Relaxed structures: CrPt5P

In CrPt5P, one Cr atom in 4 was replaced by Co or Sb. All runs used one cell of 28 atoms, in which the atoms and the lattice relaxed.

CrPt5P (P4/mmm), spin-polarized, relaxed in r2SCAN:
{"group": "P4/mmm", "cell": {"a": 3.902, "c": 6.931}, "sites": [["Cr", "1a", 0, 0, 0], ["P", "1d", 0.5, 0.5, 0.5], ["Pt", "1c", 0.5, 0.5, 0], ["Pt", "4i", 0, 0.5, 0.2909]]}

Co substituting for Cr in CrPt5P (P4/mmm), 1 in 4, spin-polarized, relaxed in r2SCAN:
{"group": "I4/mmm", "cell": {"a": 7.8, "c": 13.838}, "sites": [["Co", "2a", 0, 0, 0], ["Cr", "2b", 0, 0, 0.5], ["Cr", "4c", 0, 0.5, 0], ["P", "8f", 0.25, 0.25, 0.25], ["Pt", "8h", 0.247, 0.247, 0.5], ["Pt", "16n", 0, 0.2494, 0.1437], ["Pt", "16n", 0, 0.2508, 0.3536]]}

Co substituting for Cr in CrPt5P (P4/mmm), 1 in 4, spin-polarized, relaxed in PBEsol:
{"group": "I4/mmm", "cell": {"a": 7.767, "c": 13.673}, "sites": [["Co", "2a", 0, 0, 0], ["Cr", "2b", 0, 0, 0.5], ["Cr", "4c", 0, 0.5, 0], ["P", "8f", 0.25, 0.25, 0.25], ["Pt", "8h", 0.248, 0.248, 0.5], ["Pt", "16n", 0, 0.2494, 0.1434], ["Pt", "16n", 0, 0.2504, 0.3552]]}

Sb substituting for Cr in CrPt5P (P4/mmm), 1 in 4, spin-polarized, relaxed in r2SCAN:
{"group": "I4/mmm", "cell": {"a": 7.848, "c": 13.941}, "sites": [["Cr", "2b", 0, 0, 0.5], ["Cr", "4c", 0, 0.5, 0], ["P", "8f", 0.25, 0.25, 0.25], ["Pt", "8h", 0.2484, 0.2484, 0.5], ["Pt", "16n", 0, 0.2484, 0.3546], ["Pt", "16n", 0, 0.2548, 0.1481], ["Sb", "2a", 0, 0, 0]]}

Sb substituting for Cr in CrPt5P (P4/mmm), 1 in 4, spin-polarized, relaxed in PBEsol:
{"group": "I4/mmm", "cell": {"a": 7.819, "c": 13.794}, "sites": [["Cr", "2b", 0, 0, 0.5], ["Cr", "4c", 0, 0.5, 0], ["P", "8f", 0.25, 0.25, 0.25], ["Pt", "8h", 0.2474, 0.2474, 0.5], ["Pt", "16n", 0, 0.2485, 0.3556], ["Pt", "16n", 0, 0.2556, 0.1477], ["Sb", "2a", 0, 0, 0]]}
